Relaxed structures: Fe3CoPt4

In Fe3CoPt4, every Pt atom was replaced by Ni or Pd. Each began in the structure of Fe3CoPt4, and the atoms and the lattice relaxed within its symmetry.

Fe3CoNi4 (P4/mmm), held on the lattice of Fe3CoPt4, spin-polarized, relaxed in PBEsol (VASP):
{"group": "P4/mmm", "cell": {"a": 2.675, "c": 14.847}, "sites": [["Co", "1b", 0, 0, 0.5], ["Fe", "1a", 0, 0, 0], ["Fe", "2g", 0, 0, 0.2505], ["Ni", "2h", 0.5, 0.5, 0.1257], ["Ni", "2h", 0.5, 0.5, 0.3794]]}
